Relaxed structures: Ag

Biaxial strain was applied to pure Ag in the (001) plane. Positive strain is tensile. The atoms and the rest of the lattice relaxed, so that the only stress is the imposed one.

Ag (Fm-3m), -1% biaxial strain in the (001) plane, relaxed in PBEsol (our DFT code):
{"group": "I4/mmm", "cell": {"a": 2.837, "c": 4.118}, "sites": [["Ag", "2a", 0, 0, 0]]}

Ag (Fm-3m), -1% biaxial strain in the (001) plane, relaxed in PBE+D3(BJ) (VASP):
{"group": "I4/mmm", "cell": {"a": 2.85, "c": 4.137}, "sites": [["Ag", "2a", 0, 0, 0]]}

Ag (Fm-3m), -1% biaxial strain in the (001) plane, relaxed in r2SCAN (our DFT code):
{"group": "I4/mmm", "cell": {"a": 2.873, "c": 4.174}, "sites": [["Ag", "2a", 0, 0, 0]]}

Ag (Fm-3m), -1% biaxial strain in the (001) plane, relaxed in WC (SIESTA):
{"group": "I4/mmm", "cell": {"a": 2.855, "c": 4.146}, "sites": [["Ag", "2a", 0, 0, 0]]}

Ag (Fm-3m), -2% biaxial strain in the (001) plane, relaxed in PBEsol (our DFT code):
{"group": "I4/mmm", "cell": {"a": 2.809, "c": 4.179}, "sites": [["Ag", "2a", 0, 0, 0]]}

Ag (Fm-3m), -2% biaxial strain in the (001) plane, relaxed in PBE+D3(BJ) (VASP):
{"group": "I4/mmm", "cell": {"a": 2.821, "c": 4.198}, "sites": [["Ag", "2a", 0, 0, 0]]}

Ag (Fm-3m), -2% biaxial strain in the (001) plane, relaxed in r2SCAN (our DFT code):
{"group": "I4/mmm", "cell": {"a": 2.844, "c": 4.238}, "sites": [["Ag", "2a", 0, 0, 0]]}

Ag (Fm-3m), -2% biaxial strain in the (001) plane, relaxed in WC (SIESTA):
{"group": "I4/mmm", "cell": {"a": 2.826, "c": 4.214}, "sites": [["Ag", "2a", 0, 0, 0]]}

Ag (Fm-3m), -3% biaxial strain in the (001) plane, relaxed in PBEsol (our DFT code):
{"group": "I4/mmm", "cell": {"a": 2.78, "c": 4.237}, "sites": [["Ag", "2a", 0, 0, 0]]}

Ag (Fm-3m), -3% biaxial strain in the (001) plane, relaxed in PBE+D3(BJ) (VASP):
{"group": "I4/mmm", "cell": {"a": 2.792, "c": 4.252}, "sites": [["Ag", "2a", 0, 0, 0]]}

Ag (Fm-3m), -3% biaxial strain in the (001) plane, relaxed in r2SCAN (our DFT code):
{"group": "I4/mmm", "cell": {"a": 2.815, "c": 4.293}, "sites": [["Ag", "2a", 0, 0, 0]]}

Ag (Fm-3m), -3% biaxial strain in the (001) plane, relaxed in WC (SIESTA):
{"group": "I4/mmm", "cell": {"a": 2.798, "c": 4.272}, "sites": [["Ag", "2a", 0, 0, 0]]}

Ag (Fm-3m), -3% biaxial strain in the (001) plane, other dimensions held, relaxed in PBEsol (our DFT code):
{"group": "I4/mmm", "cell": {"a": 2.78, "c": 4.053}, "sites": [["Ag", "2a", 0, 0, 0]]}

Ag (Fm-3m), -3% biaxial strain in the (001) plane, other dimensions held, relaxed in PBE+D3(BJ) (VASP):
{"group": "I4/mmm", "cell": {"a": 2.792, "c": 4.071}, "sites": [["Ag", "2a", 0, 0, 0]]}

Ag (Fm-3m), -3% biaxial strain in the (001) plane, other dimensions held, relaxed in r2SCAN (our DFT code):
{"group": "I4/mmm", "cell": {"a": 2.815, "c": 4.104}, "sites": [["Ag", "2a", 0, 0, 0]]}

Ag (Fm-3m), -3% biaxial strain in the (001) plane, other dimensions held, relaxed in WC (SIESTA):
{"group": "I4/mmm", "cell": {"a": 2.798, "c": 4.079}, "sites": [["Ag", "2a", 0, 0, 0]]}
